Orthorhombic DyFe6Ge6 from first principles

The starting structure is Materials Project mp-1193865.

VASP relaxed the atoms and the lattice in PBE, with PBE PAW potentials (Fe_pv, Ge_d, Dy_3), a 520 eV cutoff, Gaussian smearing of 0.1 eV and 4×4×5 k-points along the computed cell's own vectors. The spins are collinear and spin–orbit coupling is left out, so no moment has an orbital part. An atom's moment is the part within a sphere round it, so the atoms' moments needn't add up to the cell's. In a test, such moments on V to Ni lay typically 0.2 to 0.4 μB from measured ordered moments. In a test, a search of spin orders like the one below ended with antiparallel spins for three in four known antiferromagnets, and with parallel ones for seven in eight ferromagnets.

Computing times, on virtual CPUs of a shared Intel Xeon server
Method | k-points | Work | Runs | Total CPU time
PBE (VASP) | 4×4×5 | 1 cell of 26 atoms, relaxed | 4 | 12 h
A total includes any relaxation, mostly from another method's geometry, and further runs for band edges, spin states, other properties or references, whose cells and meshes can differ.

The 4f electrons of Dy are frozen in the core, as in Dy³⁺, so no computed moment includes theirs. By Hund's rules the free ion has 10 μB, from spin and orbit together, and a crystal's field can lower that. The PBE formation energy is against the pure elements, each relaxed by the same method, and has no fitted corrections. In a test on known compounds, such values lay typically 0.05 eV per atom from measured enthalpies, and over 0.18 in one case of ten. It doesn't show whether the crystal is stable against other compounds.

Net spin moment of the 26-atom cell, without the 4f electrons of Dy: PBE gives 22.90 μB
Formation energy: PBE gives −0.278 eV/atom
Volume: PBE gives 14.20 Å³ per atom

In PBE the state given has parallel spins, and no gap or one of under 0.1 eV. Its spins started with sizes of 3 μB on Fe. The crystal was first relaxed from a start with parallel spins, and two other patterns of signs were then tried at that geometry. The first state is the one given. The nearest other had antiparallel spins that don't cancel, with a net moment of 18.52 μB for this cell, and lay 32 meV per atom of Fe above it. An order that wasn't tried may lie lower. The relaxation kept the symmetry of the atoms and their starting spins. Any distortions of under 0.02 Å were then averaged out.

The crystal is orthorhombic (Cmcm). Its 26-atom cell in extended XYZ format, in Å:
26
Lattice="4.0833 -8.8453 0 4.0833 8.8453 0 0 0 5.1116" pbc="T T T"
Fe 2.042 -4.423 0
Fe 2.042 4.423 0
Fe 2.042 -4.423 2.556
Fe 2.042 4.423 2.556
Fe 6.132 0 0
Fe 6.132 0 2.556
Fe 2.034 0 0
Fe 2.034 0 2.556
Fe 6.124 2.211 1.278
Fe 6.124 -2.211 3.834
Fe 2.043 -2.211 3.834
Fe 2.043 2.211 1.278
Ge 4.083 -8.099 1.278
Ge 4.083 8.099 3.834
Ge 4.083 0.714 1.278
Ge 4.083 -0.714 3.834
Ge 4.083 -5.106 1.278
Ge 4.083 5.106 3.834
Ge 4.083 3.618 1.278
Ge 4.083 -3.618 3.834
Ge 5.338 2.198 3.834
Ge 5.338 -2.198 1.278
Ge 2.829 -2.198 1.278
Ge 2.829 2.198 3.834
Dy 4.083 -6.593 3.834
Dy 4.083 6.593 1.278

Spin moments in μB, without the 4f electrons of Dy, in the same order of atoms:
PBE: 2.02 2.02 2.02 2.02 2.01 2.01 2.01 2.01 2.03 2.03 2.03 2.03 −0.07 −0.07 −0.06 −0.06 −0.06 −0.06 −0.06 −0.06 −0.06 −0.06 −0.06 −0.06 −0.13 −0.13

The measured lattice constant c is 5.1191 Å at 250 K (Nayak et al., 2025), while PBE gives 5.112 Å. The measured lattice constant a is 8.1193 Å at 250 K (Nayak et al., 2025), while PBE gives 8.167 Å. The measured lattice constant b is 17.6699 Å at 250 K (Nayak et al., 2025), while PBE gives 17.691 Å. The measured ordered moment of Dy is 6.99 μB at 2 K (Cadogan et al., 2000; it includes the orbital moment).